Relaxed structures: Y2Pt3AlSi4

In Y2Pt3AlSi4, one Y atom in 8 was replaced by Sc or Lu. All runs used one cell of 40 atoms, in which the atoms and the lattice relaxed.

Y2Pt3AlSi4 (P-4m2), relaxed in r2SCAN:
{"group": "P-4m2", "cell": {"a": 4.057, "c": 10.429}, "sites": [["Al", "1b", 0.5, 0.5, 0], ["Pt", "1a", 0, 0, 0], ["Pt", "2g", 0, 0.5, 0.6267], ["Si", "1c", 0.5, 0.5, 0.5], ["Si", "1d", 0, 0, 0.5], ["Si", "2g", 0, 0.5, 0.8552], ["Y", "2g", 0, 0.5, 0.2505]]}

Y2Pt3AlSi4 (P-4m2), relaxed in PBEsol:
{"group": "P-4m2", "cell": {"a": 4.043, "c": 10.354}, "sites": [["Al", "1b", 0.5, 0.5, 0], ["Pt", "1a", 0, 0, 0], ["Pt", "2g", 0, 0.5, 0.6266], ["Si", "1c", 0.5, 0.5, 0.5], ["Si", "1d", 0, 0, 0.5], ["Si", "2g", 0, 0.5, 0.855], ["Y", "2g", 0, 0.5, 0.2509]]}

Y2Pt3AlSi4 (P-4m2), relaxed in r2SCAN+SOC:
{"group": "P-4m2", "cell": {"a": 4.057, "c": 10.402}, "sites": [["Al", "1b", 0.5, 0.5, 0], ["Pt", "1a", 0, 0, 0], ["Pt", "2g", 0, 0.5, 0.6265], ["Si", "1c", 0.5, 0.5, 0.5], ["Si", "1d", 0, 0, 0.5], ["Si", "2g", 0, 0.5, 0.8553], ["Y", "2g", 0, 0.5, 0.2506]]}

Sc substituting for Y in Y2Pt3AlSi4 (P-4m2), 1 in 8, relaxed in r2SCAN:
40
Lattice="0 8.051 0 -8.0515 0 0 4.0258 4.0255 10.5159" pbc="T T T"
Pt -4.026 0.009 0.023
Pt -4.026 4.017 0.023
Al -6.046 6.038 0.022
Al -2.005 6.038 0.022
Si -6.061 4.004 1.534
Si -1.991 4.004 1.534
Si -6.061 8.073 1.534
Si -1.991 8.073 1.534
Sc 0 2.013 2.51
Y -4.026 2.013 2.617
Y -4.026 6.038 2.637
Y 0 6.038 2.62
Pt -6.066 3.999 3.906
Pt -1.986 3.999 3.906
Pt -6.066 8.077 3.906
Pt -1.986 8.077 3.906
Si -4.026 4.01 5.233
Si -2 6.038 5.234
Si 2 6.038 5.234
Si -4.026 8.066 5.233
Si 0 4.001 5.272
Si 0 8.075 5.272
Si -1.992 10.064 5.273
Si 1.992 10.064 5.273
Pt -4.026 6.038 6.56
Pt 0 6.038 6.602
Pt -4.026 10.064 6.605
Pt 0 10.064 6.658
Y -2.012 4.026 7.904
Y 2.012 4.026 7.904
Y -2.012 8.051 7.904
Y 2.012 8.051 7.904
Si -4.026 6.038 8.954
Si 0 6.038 8.993
Si -4.026 10.064 8.995
Si 0 10.064 9.032
Pt 4.026 4.046 10.515
Al -2.027 6.038 10.508
Al 2.027 6.038 10.508
Pt 4.026 8.031 10.515

Sc substituting for Y in Y2Pt3AlSi4 (P-4m2), 1 in 8, relaxed in PBEsol:
40
Lattice="0 8.015 0 -8.016 0 0 4.008 4.0075 10.4646" pbc="T T T"
Pt -4.008 0.009 0.023
Pt -4.008 3.998 0.023
Al -6.021 6.011 0.022
Al -1.995 6.011 0.022
Si -6.033 3.985 1.528
Si -1.983 3.985 1.528
Si -6.033 8.037 1.528
Si -1.983 8.037 1.528
Sc 0 2.004 2.499
Y -4.008 2.004 2.606
Y -4.008 6.011 2.626
Y 0 6.011 2.606
Pt -6.04 3.981 3.885
Pt -1.976 3.981 3.885
Pt -6.04 8.041 3.885
Pt -1.976 8.041 3.885
Si -4.008 3.993 5.205
Si 0 3.984 5.25
Si -1.99 6.011 5.207
Si 1.99 6.011 5.207
Si -4.008 8.03 5.205
Si 0 8.038 5.25
Si -1.983 10.019 5.25
Si 1.983 10.019 5.25
Pt -4.008 6.011 6.529
Pt 0 6.011 6.573
Pt -4.008 10.019 6.575
Pt 0 10.019 6.63
Y -2.003 4.008 7.865
Y 2.003 4.008 7.865
Y -2.003 8.015 7.865
Y 2.003 8.015 7.865
Si -4.008 6.011 8.906
Si 0 6.011 8.947
Si -4.008 10.019 8.947
Si 0 10.019 8.988
Pt -4.008 4.026 10.461
Al -2.018 6.011 10.454
Al 2.018 6.011 10.454
Pt -4.008 7.997 10.461

Sc substituting for Y in Y2Pt3AlSi4 (P-4m2), 1 in 8, relaxed in r2SCAN+SOC:
40
Lattice="0 8.0535 0 -8.0541 0 0 4.027 4.0268 10.4818" pbc="T T T"
Pt -4.027 0.008 0.022
Pt 0 0.02 -0.001
Pt -4.027 4.018 0.022
Pt 0 4.007 -0.001
Al -6.048 6.04 0.022
Al -2.006 6.04 0.022
Si -6.062 4.005 1.528
Si -1.992 4.005 1.528
Si -6.062 8.075 1.528
Si -1.992 8.075 1.528
Sc 0 2.013 2.509
Y -4.027 2.013 2.611
Y -4.027 6.04 2.629
Y 0 6.04 2.615
Pt -6.067 4.001 3.896
Pt -1.987 4.001 3.896
Pt -6.067 8.079 3.896
Pt -1.987 8.079 3.896
Si -4.027 4.012 5.217
Si -2.001 6.04 5.218
Si 2.001 6.04 5.218
Si -4.027 8.068 5.217
Si 0 4.002 5.254
Si 0 8.078 5.254
Si -1.992 10.067 5.255
Si 1.992 10.067 5.255
Pt -4.027 6.04 6.539
Pt 0 6.04 6.578
Pt -4.027 10.067 6.582
Pt 0 10.067 6.633
Y -2.012 4.027 7.875
Y 2.012 4.027 7.875
Y -2.012 8.054 7.875
Y 2.012 8.054 7.875
Si -4.027 6.04 8.928
Si 0 6.04 8.965
Si -4.027 10.067 8.967
Si 0 10.067 9.003
Al -2.028 6.04 10.474
Al 2.028 6.04 10.474

Lu substituting for Y in Y2Pt3AlSi4 (P-4m2), 1 in 8, relaxed in r2SCAN:
40
Lattice="0 8.076 0 -8.081 0 0 4.0405 4.038 10.4835" pbc="T T T"
Pt -4.041 0.003 0.01
Pt 0 0.014 0.002
Pt -4.041 4.035 0.01
Pt 0 4.024 0.002
Al -6.065 6.057 0.01
Al -2.016 6.057 0.01
Si -6.069 4.027 1.522
Si -2.012 4.027 1.522
Si -6.069 8.087 1.522
Si -2.012 8.087 1.522
Y -4.041 2.019 2.615
Lu 0 2.019 2.581
Y -4.041 6.057 2.627
Y 0 6.057 2.616
Pt -6.076 4.023 3.901
Pt -2.005 4.023 3.901
Pt -6.076 8.091 3.901
Pt -2.005 8.091 3.901
Si -4.041 4.03 5.227
Si 0 4.025 5.249
Si -2.014 6.057 5.229
Si 2.014 6.057 5.229
Si -4.041 8.084 5.227
Si 0 8.088 5.249
Si -2.009 10.095 5.252
Si 2.009 10.095 5.252
Pt -4.041 6.057 6.555
Pt 0 6.057 6.576
Pt -4.041 10.095 6.578
Pt 0 10.095 6.606
Y -2.02 4.039 7.871
Y 2.02 4.039 7.871
Y -2.02 8.075 7.871
Y 2.02 8.075 7.871
Si -4.041 6.057 8.944
Si 0 6.057 8.964
Si -4.041 10.095 8.966
Si 0 10.095 8.984
Al -2.028 6.057 10.478
Al 2.028 6.057 10.478

Lu substituting for Y in Y2Pt3AlSi4 (P-4m2), 1 in 8, relaxed in PBEsol:
40
Lattice="0 8.0414 0 -8.047 0 0 4.0235 4.0207 10.4274" pbc="T T T"
Pt -4.024 0.003 0.009
Pt 0 0.013 0.001
Pt -4.024 4.017 0.009
Pt 0 4.008 0.001
Al -6.04 6.031 0.009
Al -2.007 6.031 0.009
Si -6.043 4.01 1.516
Si -2.004 4.01 1.516
Si -6.043 8.052 1.516
Si -2.004 8.052 1.516
Y -4.024 2.01 2.602
Lu 0 2.01 2.574
Y -4.024 6.031 2.613
Y 0 6.031 2.601
Pt -6.05 4.006 3.878
Pt -1.997 4.006 3.878
Pt -6.05 8.056 3.878
Pt -1.997 8.056 3.878
Si -4.024 4.013 5.199
Si 0 4.009 5.222
Si -2.005 6.031 5.201
Si 2.005 6.031 5.201
Si -4.024 8.049 5.199
Si 0 8.053 5.222
Si -2.002 10.052 5.225
Si 2.002 10.052 5.225
Pt -4.024 6.031 6.522
Pt 0 6.031 6.544
Pt -4.024 10.052 6.545
Pt 0 10.052 6.572
Y -2.012 4.021 7.828
Y 2.012 4.021 7.828
Y -2.012 8.041 7.828
Y 2.012 8.041 7.828
Si -4.024 6.031 8.894
Si 0 6.031 8.913
Si -4.024 10.052 8.915
Si 0 10.052 8.934
Al -2.018 6.031 10.421
Al 2.018 6.031 10.421

Lu substituting for Y in Y2Pt3AlSi4 (P-4m2), 1 in 8, relaxed in r2SCAN+SOC:
40
Lattice="0 8.0776 0 -8.0827 0 0 4.0414 4.0388 10.4508" pbc="T T T"
Pt -4.041 0.004 0.01
Pt 0 0.014 0.002
Pt -4.041 4.035 0.01
Pt 0 4.024 0.002
Al -6.066 6.058 0.01
Al -2.017 6.058 0.01
Si -6.071 4.028 1.516
Si -2.012 4.028 1.516
Si -6.071 8.088 1.516
Si -2.012 8.088 1.516
Y -4.041 2.019 2.609
Lu 0 2.019 2.575
Y -4.041 6.058 2.621
Y 0 6.058 2.61
Pt -6.078 4.023 3.891
Pt -2.005 4.023 3.891
Pt -6.078 8.093 3.891
Pt -2.005 8.093 3.891
Si -4.041 4.031 5.211
Si 0 4.026 5.233
Si -2.014 6.058 5.213
Si 2.014 6.058 5.213
Si -4.041 8.085 5.211
Si 0 8.09 5.233
Si -2.009 10.097 5.236
Si 2.009 10.097 5.236
Pt -4.041 6.058 6.532
Pt 0 6.058 6.553
Pt -4.041 10.097 6.556
Pt 0 10.097 6.584
Y -2.02 4.039 7.844
Y 2.02 4.039 7.844
Y -2.02 8.077 7.844
Y 2.02 8.077 7.844
Si -4.041 6.058 8.917
Si 0 6.058 8.937
Si -4.041 10.097 8.94
Si 0 10.097 8.958
Al -2.028 6.058 10.445
Al 2.028 6.058 10.445
